Relaxed structures: Ta3Pb

In Ta3Pb, one Ta atom in 24 was replaced by Zr, Nb or Hf. All runs used one cell of 32 atoms, in which the atoms and the lattice relaxed.

Zr substituting for Ta in Ta3Pb (Pm-3n), 1 in 24, relaxed in PBEsol:
{"group": "I-4m2", "cell": {"a": 10.649, "c": 10.629}, "sites": [["Pb", "8i", 0, 0.2492, 0.8744], ["Pb", "8i", 0, 0.25, 0.3737], ["Ta", "2a", 0, 0, 0], ["Ta", "2b", 0, 0, 0.5], ["Ta", "2c", 0, 0.5, 0.25], ["Ta", "4e", 0, 0, 0.2498], ["Ta", "4f", 0, 0.5, 0.0037], ["Ta", "16j", 0.125, 0.2499, 0.1251], ["Ta", "16j", 0.1257, 0.2475, 0.6224], ["Zr", "2d", 0, 0.5, 0.75]]}

Nb substituting for Ta in Ta3Pb (Pm-3n), 1 in 24, relaxed in PBEsol:
{"group": "I-4m2", "cell": {"a": 10.626, "c": 10.603}, "sites": [["Nb", "2d", 0, 0.5, 0.75], ["Pb", "8i", 0, 0.2503, 0.3747], ["Pb", "8i", 0, 0.2503, 0.8743], ["Ta", "2a", 0, 0, 0], ["Ta", "2b", 0, 0, 0.5], ["Ta", "2c", 0, 0.5, 0.25], ["Ta", "4e", 0, 0, 0.25], ["Ta", "4f", 0, 0.5, 0.5015], ["Ta", "16j", 0.1251, 0.25, 0.1249], ["Ta", "16j", 0.1254, 0.2492, 0.6243]]}

Hf substituting for Ta in Ta3Pb (Pm-3n), 1 in 24, relaxed in PBEsol:
{"group": "I-4m2", "cell": {"a": 10.637, "c": 10.648}, "sites": [["Hf", "2d", 0, 0.5, 0.75], ["Pb", "8i", 0, 0.2495, 0.8745], ["Pb", "8i", 0, 0.2497, 0.3737], ["Ta", "2a", 0, 0, 0], ["Ta", "2b", 0, 0, 0.5], ["Ta", "2c", 0, 0.5, 0.25], ["Ta", "4e", 0, 0, 0.2497], ["Ta", "4f", 0, 0.5, 0.0047], ["Ta", "16j", 0.1249, 0.2497, 0.125], ["Ta", "16j", 0.1252, 0.2481, 0.6226]]}
